Relaxed structures: Mn2GeMoO7

Biaxial strain was applied to Mn2GeMoO7 in the (001) plane. Positive strain is tensile. Indices refer to the conventional cell of the ordered crystal (Cm). The atoms and the rest of the lattice relaxed, so that the only stress is the imposed one.

Mn2GeMoO7 (Cm), -1% biaxial strain in the (001) plane, spin-polarized, relaxed in PBEsol (VASP):
{"group": "Cm", "cell": {"a": 6.46, "b": 8.639, "c": 5.121, "beta": 101.98}, "sites": [["Ge", "2a", 0.2562, 0, 0.6065], ["Mn", "4b", 0.0101, 0.1906, 0.9899], ["Mo", "2a", 0.2525, 0.5, 0.4], ["O", "2a", 0.0657, 0, 0.2994], ["O", "2a", 0.4079, 0.5, 0.7434], ["O", "2a", 0.4912, 0, 0.4765], ["O", "4b", 0.2354, 0.3278, 0.2023], ["O", "4b", 0.2678, 0.1702, 0.7949]]}

Mn2GeMoO7 (Cm), -2% biaxial strain in the (001) plane, spin-polarized, relaxed in PBEsol (VASP):
{"group": "Cm", "cell": {"a": 6.394, "b": 8.552, "c": 5.168, "beta": 101.45}, "sites": [["Ge", "2a", 0.2533, 0, 0.6068], ["Mn", "4b", 0.0094, 0.1907, 0.9903], ["Mo", "2a", 0.254, 0.5, 0.4006], ["O", "2a", 0.0675, 0, 0.2997], ["O", "2a", 0.4095, 0.5, 0.741], ["O", "2a", 0.4914, 0, 0.4791], ["O", "4b", 0.2362, 0.3265, 0.2031], ["O", "4b", 0.2665, 0.172, 0.7931]]}

Mn2GeMoO7 (Cm), -3% biaxial strain in the (001) plane, spin-polarized, relaxed in PBEsol (VASP):
{"group": "Cm", "cell": {"a": 6.329, "b": 8.465, "c": 5.217, "beta": 100.85}, "sites": [["Ge", "2a", 0.2494, 0, 0.6075], ["Mn", "4b", 0.0088, 0.1908, 0.9905], ["Mo", "2a", 0.2552, 0.5, 0.401], ["O", "2a", 0.0697, 0, 0.2997], ["O", "2a", 0.412, 0.5, 0.7377], ["O", "2a", 0.4918, 0, 0.4834], ["O", "4b", 0.2367, 0.3253, 0.2035], ["O", "4b", 0.2654, 0.174, 0.7914]]}

Mn2GeMoO7 (Cm), -3% biaxial strain in the (001) plane, other dimensions held, spin-polarized, relaxed in PBEsol (VASP):
{"group": "Cm", "cell": {"a": 6.33, "b": 8.465, "c": 5.07, "beta": 102.11}, "sites": [["Ge", "2a", 0.2542, 0, 0.6061], ["Mn", "4b", 0.0099, 0.191, 0.9934], ["Mo", "2a", 0.2548, 0.5, 0.4013], ["O", "2a", 0.0657, 0, 0.2941], ["O", "2a", 0.4097, 0.5, 0.749], ["O", "2a", 0.4879, 0, 0.4717], ["O", "4b", 0.2393, 0.3226, 0.206], ["O", "4b", 0.2647, 0.1745, 0.7895]]}
